Tetragonal Mn2NCl from first principles

The starting structure is that of CuO (C2/c), with Cu replaced by Mn and O replaced by equal parts of N and Cl in one ordered arrangement.

The geometry is from PBEsol (VASP, 520 eV cutoff) under symmetry constraints. Single-point runs followed with SCAN (VASP). Values from the machine-learned potential MACE-MPA-0 follow a separate relaxation.

Computing times, on virtual CPUs of a shared server
Method | k-points | One run
PBEsol (VASP) | 11×11×6 | 2.2 min on 1 CPU
SCAN (VASP) | 11×11×6 | 9.8 min on 2 CPUs
MACE-MPA-0 | n/a | under 1 s on 1 CPU
One run is the wall time to compute the 4-atom cell from scratch, at fixed geometry with those k-points, plus any analysis of its bands, orbitals and charges, which differs between methods.

A machine-learned potential finds that this structure, once disturbed, distorts and gains at least 61 meV per atom. The density of states is a broadened average over interpolated bands, and can be 20% or more from the value at the Fermi level itself. The formation energy's elemental references include antiferromagnetic fcc Mn. The Fermi velocity is from interpolated bands, which at times puts it 10 to 20% too low. Bulk Mn2NCl was computed with parallel spins. At its relaxed geometry under PBEsol, the lower of two antiparallel starts ends within 15 meV per magnetic atom, so the true order is left open.

The crystal is tetragonal (P-4m2). Its primitive cell in POSCAR format:
Mn2NCl
1.0
2.2378 -2.2383 0.0481
2.2378 2.2383 0.0481
-0.1219 0 5.6683
N Cl Mn
1 1 2
Direct
0.5 0.5 0
0.5 0.5 0.5
0.5 0 0.1533
0 0.5 0.8467

At 0 K, MACE-MPA-0 finds no imaginary vibration in a supercell of 16 atoms.

Property | PBEsol | MACE-MPA-0 | SCAN
Formation energy (eV/atom) | −0.243 | −0.294 | n/a
Spin moment per atom (μB) | 1.27 | n/a | 1.58
Volume per atom (Å³) | 14.20 | 15.02 | n/a
Bulk modulus (GPa) | n/a | 69 | n/a
Density of states at E_F (states/eV per atom) | 0.67 | n/a | 0.70
Mean Fermi velocity (10⁵ m/s) | 2.3 | n/a | 2.3

It has no band gap in PBEsol, and the states at the Fermi level are mainly Mn d.